Relaxed structures: CdZnSeS

In CdZnSeS, one S atom in 8 was replaced by As or Br. All runs used one cell of 32 atoms, in which the atoms and the lattice relaxed.

As substituting for S in CdZnSeS (I212121), 1 in 8, relaxed in PBE (VASP):
32
Lattice="0 -5.801 -5.8003 0 5.7509 -5.7501 11.9377 0.025 5.7752" pbc="T T T"
Cd 2.939 -0.055 -8.715
Zn 0.041 2.762 -8.637
Se 1.282 -1.475 -7.225
Se 4.591 1.384 -7.218
Zn 0.041 -5.712 -5.813
Zn 5.977 -0.125 -5.78
Cd 2.939 -2.895 -5.735
Cd 3.01 2.856 -5.671
S 1.34 -4.351 -4.35
S 4.589 -1.463 -4.386
Se 10.609 -1.472 -4.375
S 1.351 1.425 -4.325
Se 7.349 1.425 -4.325
S 4.589 4.314 -4.264
Cd 3.01 -0.005 -2.979
Zn 5.906 -2.817 -2.945
Zn 5.977 2.975 -2.87
Cd 9.037 -0.043 -2.779
S 10.62 -4.369 -1.468
Se 1.398 -1.45 -1.45
As 7.266 -1.45 -1.45
Se 4.591 1.467 -1.432
S 10.62 1.469 -1.432
S 7.309 4.326 -1.425
Cd 9.037 -2.858 -0.121
Cd 8.95 2.883 -0.073
Zn 5.906 -0.083 0.045
Zn 11.931 0.12 0.02
Se 10.609 -1.429 1.475
Se 7.307 1.45 1.45
Zn 11.931 2.78 2.88
Cd 8.95 0.017 2.973

Br substituting for S in CdZnSeS (I212121), 1 in 8, relaxed in PBE (VASP):
32
Lattice="0 -5.8744 -5.8658 0 5.8431 -5.8344 11.8907 0.0157 5.8501" pbc="T T T"
Cd 2.925 -0.032 -8.836
Zn 0.046 2.823 -8.76
Se 1.305 -1.484 -7.317
Se 4.566 1.423 -7.293
Zn 0.046 -5.791 -5.873
Zn 5.952 -0.139 -5.871
Cd 2.925 -2.936 -5.797
Zn 0.019 0.099 -5.845
Cd 2.964 2.916 -5.752
S 1.329 -4.406 -4.399
S 4.573 -1.468 -4.428
Se 10.578 -1.505 -4.421
S 1.341 1.453 -4.384
Se 7.262 1.453 -4.384
S 4.573 4.374 -4.339
Zn 5.732 -3.024 -3.122
Cd 2.964 -0.01 -3.015
Cd 9.105 0.145 -2.994
Zn 0.019 2.807 -2.922
Zn 5.952 3.045 -2.896
S 10.593 -4.436 -1.492
Se 1.374 -1.469 -1.466
Br 7.287 -1.469 -1.466
Se 4.566 1.483 -1.474
S 7.281 4.39 -1.451
S 10.593 1.499 -1.441
Cd 8.928 2.951 -0.102
Cd 9.105 -3.082 0.061
Zn 5.732 0.087 0.189
Se 10.578 -1.432 1.488
Se 7.331 1.469 1.466
Cd 8.928 -0.014 3.035
